Relaxed structures: Pt2GeSi

Biaxial strain was applied to Pt2GeSi in the (001) plane. Positive strain is tensile. Indices refer to the conventional cell of the ordered crystal (Pmc21). The atoms and the rest of the lattice relaxed, so that the only stress is the imposed one.

Pt2GeSi (Pmc21), -2% biaxial strain in the (001) plane, relaxed in PBEsol (GPAW):
{"group": "Pmc2_1", "cell": {"a": 3.58, "b": 5.902, "c": 5.797}, "sites": [["Ge", "2a", 0, 0.3373, 0.1823], ["Pt", "2a", 0, 0.0508, 0.4994], ["Pt", "2b", 0.5, 0.4329, 0.5005], ["Si", "2b", 0.5, 0.1672, 0.8178]]}

Pt2GeSi (Pmc21), -1% biaxial strain in the (001) plane, relaxed in PBEsol (GPAW):
{"group": "Pmc2_1", "cell": {"a": 3.617, "b": 5.963, "c": 5.728}, "sites": [["Ge", "2a", 0, 0.3378, 0.1815], ["Pt", "2a", 0, 0.0511, 0.4989], ["Pt", "2b", 0.5, 0.433, 0.502], ["Si", "2b", 0.5, 0.1656, 0.8177]]}

Pt2GeSi (Pmc21), +1% biaxial strain in the (001) plane, relaxed in PBEsol (GPAW):
{"group": "Pmc2_1", "cell": {"a": 3.69, "b": 6.083, "c": 5.603}, "sites": [["Ge", "2a", 0, 0.3391, 0.1807], ["Pt", "2a", 0, 0.051, 0.4977], ["Pt", "2b", 0.5, 0.4329, 0.5053], ["Si", "2b", 0.5, 0.162, 0.8163]]}

Pt2GeSi (Pmc21), +2% biaxial strain in the (001) plane, relaxed in PBEsol (GPAW):
{"group": "Pmc2_1", "cell": {"a": 3.727, "b": 6.143, "c": 5.547}, "sites": [["Ge", "2a", 0, 0.34, 0.1808], ["Pt", "2a", 0, 0.0508, 0.4971], ["Pt", "2b", 0.5, 0.4329, 0.5072], ["Si", "2b", 0.5, 0.1599, 0.8149]]}

Pt2GeSi (Pmc21), +2% biaxial strain in the (001) plane, other dimensions held, relaxed in PBEsol (GPAW):
{"group": "Pmc2_1", "cell": {"a": 3.727, "b": 6.143, "c": 5.665}, "sites": [["Ge", "2a", 0, 0.3398, 0.1833], ["Pt", "2a", 0, 0.0483, 0.4936], ["Pt", "2b", 0.5, 0.4328, 0.5091], ["Si", "2b", 0.5, 0.1613, 0.8141]]}
